Crystal record: SrAu3Ga2 (P6/mmm)

SrAu3Ga2 was built from SrPt3Ga2 (P6/mmm) by replacing Pt by Au.

r2SCAN: meta-GGA DFT (our DFT code), gave the structure
HSE06: hybrid DFT (our DFT code), relaxed for itself

Computing times, on virtual CPUs of a shared AMD EPYC server
Method | k-points | One run
r2SCAN (our DFT code) | 8×8×9 | 41 s on 1 CPU
SCAN (VASP) | 8×8×9 | not given
MS1 (VASP) | 8×8×9 | not given
HSE06 (our DFT code) | 7×7×7 | 35 s on 6 CPUs
One run is the wall time to compute the 6-atom cell from scratch, at fixed geometry with those k-points, plus any analysis of its bands, orbitals and charges, which differs between methods.

The plasma energy is the unscreened one, from the bands' slopes on the Fermi surface, which was sampled on a fine grid of its own, and not on the k-mesh. It is not the plasmon's energy, which is shifted by transitions between bands. Among metals that have been measured, Drude fits to optical data mostly come within 10% of such values for simple and noble metals. They are up to about 40% lower for transition metals and their compounds, and lower still for strongly correlated ones. The mean over directions is a root mean square, and can be far from the value in any one direction: here the values in the basal plane and along c differ by a factor of up to 1.7. Spin-orbit coupling can matter with Au: in tests on metals with 5d elements, it lowered the plasma energy by 5% typically and 17% at most. The product ρλ of resistivity and mean free path follows from the Fermi surface alone, which was sampled on a fine grid of its own, and not on the k-mesh. It assumes one mean free path λ for all electrons, and gives neither ρ nor λ by itself. The smaller it is, the less resistivity a thin film's or wire's surfaces add. As a guide to real films it is rough: among metals that have been measured, fits to resistivity against thickness match it for some, and are larger for most, at times tenfold. The mean over directions is a harmonic one, and can be far from the value in any one direction: here the values in the basal plane and along c differ by a factor of up to 1.7. Spin-orbit coupling can matter with Au: in tests on W and Pt, it raised ρλ by 10 to 25%. HSE06 tends to make a metal's bands too wide and its moments too large, so a GGA is often nearer to measurement.

Hexagonal, P6/mmm (No. 191), with a = 5.957 Å, c = 4.030 Å
Ga 2c (1/3, 2/3, 0)
Sr 1a (0, 0, 0)
Au 3g (0, 1/2, 1/2)

Method | Formation energy (eV/atom) | Volume per atom (Å³) | Drude plasma energy (mean over directions), in eV | Resistivity times mean free path, ρλ (mean over directions), in 10⁻¹⁶ Ω m²
r2SCAN | −0.492 | 20.64 | 5.82 | 13.1
HSE06 | −0.475 | 20.80 | n/a | n/a

It has no band gap in r2SCAN. It has none in HSE06 either.

At 0 K, PBEsol in our DFT code finds an imaginary vibration in a supercell of 72 atoms, which may only come from too few k-points, though PBEsol in the program VASP finds no imaginary vibration at the zone centre.